Relaxed structures: Sr2MnO4

Shear strain was applied to Sr2MnO4 between [100] and [001]. The strain is the decrease of the right angle between them, in hundredths of a radian. Only the atoms relaxed in the strained cells.

Sr2MnO4 (I4/mmm), spin-polarized, relaxed in LDA (VASP):
{"group": "I4/mmm", "cell": {"a": 3.71, "c": 12.336}, "sites": [["Mn", "2a", 0, 0, 0], ["O", "4c", 0, 0.5, 0], ["O", "4e", 0, 0, 0.1563], ["Sr", "4e", 0, 0, 0.3552]]}

Sr2MnO4 (I4/mmm), +1.12% shear strain between [100] and [001], spin-polarized, relaxed in LDA (VASP):
{"group": "C2/m", "cell": {"a": 12.841, "b": 3.71, "c": 3.71, "beta": 106.15}, "sites": [["Mn", "2a", 0, 0, 0], ["O", "2b", 0, 0.5, 0], ["O", "2c", 0, 0, 0.5], ["O", "4i", 0.1564, 0, 0.1528], ["Sr", "4i", 0.1448, 0.5, 0.6429]]}

Sr2MnO4 (I4/mmm), +2.25% shear strain between [100] and [001], spin-polarized, relaxed in LDA (VASP):
{"group": "C2/m", "cell": {"a": 12.802, "b": 3.71, "c": 3.71, "beta": 105.55}, "sites": [["Mn", "2a", 0, 0, 0], ["O", "2b", 0, 0.5, 0], ["O", "2c", 0, 0, 0.5], ["O", "4i", 0.1564, 0, 0.1493], ["Sr", "4i", 0.1448, 0.5, 0.641]]}

Sr2MnO4 (I4/mmm), +3.38% shear strain between [100] and [001], spin-polarized, relaxed in LDA (VASP):
{"group": "C2/m", "cell": {"a": 12.762, "b": 3.71, "c": 3.71, "beta": 104.96}, "sites": [["Mn", "2a", 0, 0, 0], ["O", "2b", 0, 0.5, 0], ["O", "2c", 0, 0, 0.5], ["O", "4i", 0.1564, 0, 0.1457], ["Sr", "4i", 0.1449, 0.5, 0.6391]]}
